Relaxed structures: CoNiGe4

In CoNiGe4, one Ge atom in 16 was replaced by Al, Si or Sn. All runs used one cell of 24 atoms, in which the atoms and the lattice relaxed.

CoNiGe4 (Fmmm), relaxed in PBEsol:
{"group": "Fmmm", "cell": {"a": 8.092, "b": 8.101, "c": 10.188}, "sites": [["Co", "8f", 0.25, 0.25, 0.25], ["Ge", "16m", 0, 0.1578, 0.3683], ["Ge", "16n", 0.158, 0, 0.1315], ["Ni", "8e", 0.25, 0.25, 0]]}

Al substituting for Ge in CoNiGe4 (Fmmm), 1 in 16, relaxed in PBEsol:
24
Lattice="2.8484 2.8484 -5.0644 2.8604 2.8604 5.0779 5.7507 -5.7507 0" pbc="T T T"
Ge 7.713 -0.913 -3.729
Ge 3.76 0.885 -3.733
Co 5.706 -0.034 -2.53
Co 2.842 2.831 -2.53
Ge 9.499 -0.938 -1.359
Ge 7.688 0.873 -1.359
Ge 6.641 -1.985 -1.292
Ge 3.763 -0.917 -1.323
Ge 1.958 0.887 -1.323
Ge 4.812 1.937 -1.337
Ni 11.438 -0.061 0.019
Ni 5.725 -0.011 0.002
Ni 8.565 2.811 0.019
Ni 2.865 2.85 0.002
Ge 3.797 -0.924 1.334
Ge 9.485 -0.943 1.339
Ge 1.951 0.922 1.334
Ge 7.683 0.859 1.339
Ge 4.821 1.945 1.339
Al 6.699 -1.927 1.366
Co 5.718 0.018 2.56
Co 2.894 2.843 2.56
Ge 7.685 -0.941 3.732
Ge 3.765 0.889 3.744

Al substituting for Ge in CoNiGe4 (Fmmm), 1 in 16, relaxed in r2SCAN:
24
Lattice="2.8598 2.8598 -5.0748 2.8687 2.8687 5.0849 5.7729 -5.7729 0" pbc="T T T"
Ge 7.746 -0.913 -3.736
Ge 3.77 0.884 -3.741
Co 5.727 -0.032 -2.536
Co 2.855 2.841 -2.536
Ge 9.533 -0.936 -1.373
Ge 7.723 0.873 -1.373
Ge 6.663 -1.996 -1.286
Ge 3.774 -0.915 -1.325
Ge 1.971 0.887 -1.325
Ge 4.834 1.947 -1.34
Ni 11.474 -0.07 0.015
Ni 5.746 -0.02 0
Ni 8.59 2.814 0.015
Ni 2.866 2.859 0
Ge 3.811 -0.927 1.332
Ge 9.512 -0.947 1.334
Ge 1.96 0.925 1.332
Ge 7.712 0.852 1.334
Ge 4.841 1.955 1.338
Al 6.726 -1.934 1.381
Co 5.739 0.025 2.566
Co 2.911 2.852 2.566
Ge 7.717 -0.942 3.739
Ge 3.772 0.886 3.75

Al substituting for Ge in CoNiGe4 (Fmmm), 1 in 16, relaxed in HSE06:
24
Lattice="2.8441 2.8441 -5.0619 2.8549 2.8549 5.074 5.7488 -5.7488 0" pbc="T T T"
Ge 7.706 -0.918 -3.716
Ge 3.757 0.883 -3.718
Co 5.7 -0.031 -2.53
Co 2.843 2.826 -2.53
Ge 9.49 -0.943 -1.37
Ge 7.68 0.867 -1.37
Ge 6.637 -1.986 -1.307
Ge 3.76 -0.918 -1.332
Ge 1.956 0.886 -1.332
Ge 4.805 1.931 -1.346
Ni 5.717 -0.02 0.001
Ni 2.855 2.842 0.001
Ni 8.546 2.798 0.016
Ni 5.673 5.672 0.016
Ge 3.796 -0.927 1.341
Ge 9.478 -0.948 1.348
Ge 1.947 0.922 1.341
Ge 7.675 0.854 1.348
Al 6.698 -1.925 1.371
Ge 4.814 1.939 1.356
Co 5.714 0.019 2.561
Co 2.893 2.84 2.561
Ge 7.676 -0.947 3.718
Ge 3.758 0.884 3.728

Si substituting for Ge in CoNiGe4 (Fmmm), 1 in 16, relaxed in PBEsol:
24
Lattice="2.8562 2.8562 -5.0734 2.8649 2.8649 5.0832 5.699 -5.699 0" pbc="T T T"
Ge 7.711 -0.838 -3.728
Ge 3.755 0.905 -3.738
Co 8.56 -2.835 -2.53
Co 5.713 0.011 -2.53
Ge 6.596 -1.952 -1.302
Ge 3.753 -0.904 -1.341
Ge 9.461 -0.883 -1.337
Ge 1.945 0.904 -1.341
Ge 7.665 0.912 -1.337
Ge 4.806 1.957 -1.328
Ni 8.497 -2.816 0.021
Ni 5.732 -0.051 0.021
Ni 11.412 0.017 0.005
Ni 8.566 2.864 0.005
Ge 3.762 -0.901 1.332
Ge 9.466 -0.87 1.339
Ge 1.949 0.913 1.332
Ge 7.678 0.918 1.339
Ge 4.81 1.96 1.337
Si 6.639 -1.91 1.369
Co 8.539 -2.822 2.527
Co 5.727 -0.01 2.527
Ge 7.658 -0.891 3.743
Ge 3.759 0.909 3.74

Si substituting for Ge in CoNiGe4 (Fmmm), 1 in 16, relaxed in r2SCAN:
24
Lattice="2.8702 2.8702 -5.0857 2.8742 2.8742 5.0903 5.7189 -5.7189 0" pbc="T T T"
Ge 7.744 -0.834 -3.737
Ge 3.766 0.907 -3.746
Co 5.737 0.018 -2.536
Co 2.877 2.878 -2.536
Ge 6.618 -1.96 -1.303
Ge 3.766 -0.902 -1.346
Ge 9.495 -0.878 -1.346
Ge 1.958 0.906 -1.346
Ge 7.701 0.916 -1.346
Ge 4.831 1.972 -1.334
Ni 8.52 -2.826 0.02
Ni 5.752 -0.058 0.02
Ni 8.595 2.876 0
Ni 5.735 5.735 0
Ge 3.772 -0.901 1.332
Ge 9.498 -0.868 1.336
Ge 1.959 0.913 1.332
Ge 7.71 0.919 1.336
Ge 4.832 1.972 1.335
Si 6.657 -1.921 1.374
Co 8.572 -2.829 2.529
Co 5.749 -0.007 2.529
Ge 7.69 -0.889 3.746
Ge 3.769 0.91 3.746

Si substituting for Ge in CoNiGe4 (Fmmm), 1 in 16, relaxed in HSE06:
24
Lattice="2.8526 2.8526 -5.0664 2.8655 2.8655 5.0809 5.6924 -5.6924 0" pbc="T T T"
Ge 7.7 -0.839 -3.706
Ge 3.752 0.906 -3.718
Co 5.708 0.016 -2.525
Co 2.862 2.861 -2.525
Ge 3.751 -0.904 -1.353
Ge 1.942 0.905 -1.353
Ge 6.592 -1.947 -1.312
Ge 9.453 -0.88 -1.346
Ge 7.658 0.914 -1.346
Ge 4.803 1.957 -1.339
Ni 8.484 -2.812 0.023
Ni 5.726 -0.055 0.023
Ni 8.554 2.862 0.009
Ni 5.708 5.708 0.009
Ge 3.762 -0.899 1.344
Ge 1.948 0.915 1.344
Si 6.631 -1.907 1.394
Ge 9.46 -0.866 1.354
Ge 7.673 0.921 1.354
Ge 4.808 1.962 1.353
Co 8.533 -2.813 2.527
Co 5.725 -0.006 2.527
Ge 7.654 -0.885 3.729
Ge 3.759 0.912 3.724

Sn substituting for Ge in CoNiGe4 (Fmmm), 1 in 16, relaxed in PBEsol:
24
Lattice="2.8794 2.8794 -5.1278 2.8748 2.8748 5.1226 5.7789 -5.7789 0" pbc="T T T"
Ni 5.764 -0.003 -5.121
Ni 2.886 2.875 -5.121
Ge 7.675 -0.994 -3.804
Ge 3.79 0.9 -3.769
Co 5.753 -0.012 -2.568
Co 2.877 2.863 -2.568
Ge 6.683 -1.985 -1.456
Ge 4.862 1.972 -1.365
Ge 3.793 -0.902 -1.332
Ge 9.566 -0.942 -1.344
Ge 1.987 0.904 -1.332
Ge 7.727 0.897 -1.344
Ni 5.724 0.081 -0.018
Ni 2.971 2.834 -0.018
Sn 6.68 -1.989 1.29
Ge 9.575 -0.953 1.349
Ge 7.715 0.907 1.349
Ge 3.785 -0.911 1.363
Ge 1.979 0.895 1.363
Ge 4.857 1.967 1.367
Co 5.742 0.033 2.597
Co 2.923 2.852 2.597
Ge 7.742 -0.926 3.784
Ge 3.791 0.901 3.788

Sn substituting for Ge in CoNiGe4 (Fmmm), 1 in 16, relaxed in r2SCAN:
24
Lattice="2.888 2.888 -5.1352 2.8903 2.8903 5.1378 5.8017 -5.8017 0" pbc="T T T"
Ni 5.788 -0.009 -5.128
Ni 2.892 2.887 -5.128
Ge 7.711 -0.991 -3.807
Ge 3.8 0.899 -3.776
Co 5.772 -0.017 -2.569
Co 2.884 2.871 -2.569
Ge 6.702 -2.001 -1.46
Ge 4.882 1.982 -1.362
Ge 3.801 -0.903 -1.331
Ge 9.6 -0.944 -1.342
Ge 1.998 0.9 -1.331
Ge 7.759 0.897 -1.342
Ni 5.746 0.084 -0.014
Ni 2.985 2.845 -0.014
Sn 6.712 -1.991 1.299
Ge 3.798 -0.91 1.367
Ge 9.612 -0.95 1.355
Ge 1.991 0.897 1.367
Ge 7.753 0.909 1.355
Ge 4.883 1.982 1.374
Co 5.765 0.039 2.608
Co 2.94 2.864 2.608
Ge 7.778 -0.925 3.799
Ge 3.803 0.902 3.799

Sn substituting for Ge in CoNiGe4 (Fmmm), 1 in 16, relaxed in HSE12s:
24
Lattice="2.8817 2.8817 -5.1285 2.848 2.848 5.0906 5.7522 -5.7522 0" pbc="T T T"
Ni 5.748 0.006 -5.121
Ni 2.882 2.872 -5.121
Ge 7.651 -0.977 -3.803
Ge 3.787 0.91 -3.749
Co 5.741 -0.008 -2.579
Co 2.868 2.865 -2.579
Ge 6.663 -1.965 -1.488
Ge 9.534 -0.935 -1.38
Ge 7.693 0.906 -1.38
Ge 4.838 1.962 -1.388
Ge 3.787 -0.896 -1.348
Ge 1.98 0.911 -1.348
Ni 5.692 0.082 -0.033
Ni 2.958 2.816 -0.033
Sn 6.656 -1.973 1.269
Ge 9.535 -0.959 1.333
Ge 7.669 0.906 1.333
Ge 3.766 -0.92 1.367
Ge 1.956 0.89 1.367
Ge 4.826 1.95 1.371
Co 5.71 0.036 2.575
Co 2.912 2.834 2.575
Ge 7.694 -0.934 3.737
Ge 3.767 0.891 3.748

Sn substituting for Ge in CoNiGe4 (Fmmm), 1 in 16, relaxed in HSE06:
24
Lattice="2.8835 2.8835 -5.1295 2.8701 2.8701 5.1143 5.7725 -5.7725 0" pbc="T T T"
Ni 5.766 0.003 -5.122
Ni 2.889 2.88 -5.122
Ge 7.679 -0.98 -3.796
Ge 3.791 0.905 -3.753
Co 5.752 -0.012 -2.571
Co 2.874 2.866 -2.571
Ge 6.678 -1.981 -1.477
Ge 9.562 -0.936 -1.366
Ge 7.723 0.903 -1.366
Ge 4.858 1.972 -1.38
Ge 3.791 -0.9 -1.346
Ge 1.986 0.905 -1.346
Ni 5.718 0.089 -0.021
Ni 2.975 2.832 -0.021
Sn 6.68 -1.979 1.283
Ge 9.57 -0.95 1.353
Ge 3.781 -0.913 1.375
Ge 1.973 0.894 1.375
Ge 7.709 0.911 1.353
Ge 4.853 1.967 1.383
Co 5.736 0.035 2.591
Co 2.921 2.85 2.591
Ge 7.732 -0.927 3.761
Ge 3.785 0.898 3.766
